Tetragonal MgPb2ZnTe4 from first principles

The starting structure is that of MgCdTe2 (I-42d), with Cd replaced by Pb and half of the Mg replaced by Zn in one ordered arrangement.

Method
We optimised the atoms and lattice with plane-wave PBEsol in VASP, keeping the symmetry. For comparison we relaxed it with the hybrid HSE06 (VASP) and the machine-learned potential PET-OMat-S.

Computing times, on virtual CPUs of a shared Intel Xeon server
Method | k-points | One run
PBEsol (VASP) | 5×5×5 | not given
r2SCAN (GPAW) | 5×5×5 | 13 min on 8 CPUs
TASK (GPAW) | 5×5×5 | 9.2 min on 2 CPUs
DD-r2SCANH (VASP) | 3×3×3 | not given
HSE06 (VASP) | 3×3×3 | not given
PET-OMat-S | n/a | under 1 s on 1 CPU
One run is the wall time to compute the 8-atom cell from scratch, at fixed geometry with those k-points, plus any analysis of its bands, orbitals and charges, which differs between methods. One run of DD-r2SCANH (VASP) leaves out the run for its permittivity. Semilocal runs correct the energies, forces and stresses of HSE06 (VASP) for a coarse k-mesh, and a single run's time leaves them out.

A machine-learned potential finds that this structure, once disturbed, distorts and gains at least 27 meV per atom. Spin-orbit coupling is left out of the properties listed below, though the crystal holds Pb and Te. The HSE06 k-mesh is coarse, which can put its gap about 0.05 eV off.

Structure
data_MgPb2ZnTe4
_symmetry_space_group_name_H-M 'I-4'
_symmetry_Int_Tables_number 82
_cell_length_a 6.864
_cell_length_b 6.864
_cell_length_c 12.787
_cell_angle_alpha 90
_cell_angle_beta 90
_cell_angle_gamma 90
loop_
_atom_site_label
_atom_site_fract_x
_atom_site_fract_y
_atom_site_fract_z
Mg1 0 0 0
Zn1 0 0.5 0.25
Te1 0.2405 0.3007 0.3706
Pb1 0.5 0 0.25
Pb2 0 0 0.5

Mg has 4 Te at 2.79 Å; Zn has 4 Te at 2.64 Å.

Properties
Property | PBEsol | HSE06 | PET-OMat-S
Band gap (eV) | 0.78 | 1.39 | n/a
Formation energy (eV/atom) | −0.321 | −0.500 | −0.429
Volume per atom (Å³) | 37.66 | 38.77 | 39.63
Harmonic-mean electron mass (m_e) | 0.426 | 0.426 | n/a
Harmonic-mean hole mass (m_e) | 0.62 | 0.58 | n/a

In PBEsol the gap is indirect; the valence edge is mainly Te p. TASK in the program GPAW disagrees on the band gap, giving 1.81 eV.

Stability
At 0 K, PET-OMat-S finds almost no stiffness against one strain.